Relaxed structures: CsHgAs3O6

In CsHgAs3O6, every Cs atom was replaced by Li, Na or K. Each began in the structure of CsHgAs3O6, and the atoms and the lattice relaxed within its symmetry.

CsHgAs3O6 (R3), relaxed in PBEsol (VASP):
{"group": "R3", "cell": {"a": 9.763, "c": 7.981}, "sites": [["As", "9b", 0.1218, 0.3742, 0.8197], ["Cs", "3a", 0, 0, 0.5461], ["Hg", "3a", 0, 0, 0.0278], ["O", "9b", 0.0157, 0.3785, 0.0058], ["O", "9b", 0.0681, 0.8529, 0.84]]}

CsHgAs3O6 (R3), relaxed in LDA (Quantum ESPRESSO):
{"group": "R3", "cell": {"a": 9.566, "c": 7.91}, "sites": [["As", "9b", 0.1242, 0.374, 0.8191], ["Cs", "3a", 0, 0, 0.5462], ["Hg", "3a", 0, 0, 0.0307], ["O", "9b", 0.0153, 0.3796, 0.0051], ["O", "9b", 0.0615, 0.8495, 0.8404]]}

KHgAs3O6 (R3), relaxed in LDA (Quantum ESPRESSO):
{"group": "R3", "cell": {"a": 9.667, "c": 7.5}, "sites": [["As", "9b", 0.1291, 0.3827, 0.8212], ["Hg", "3a", 0, 0, 0.0088], ["K", "3a", 0, 0, 0.5464], ["O", "9b", 0.0691, 0.393, 0.0473], ["O", "9b", 0.0785, 0.8709, 0.8033]]}
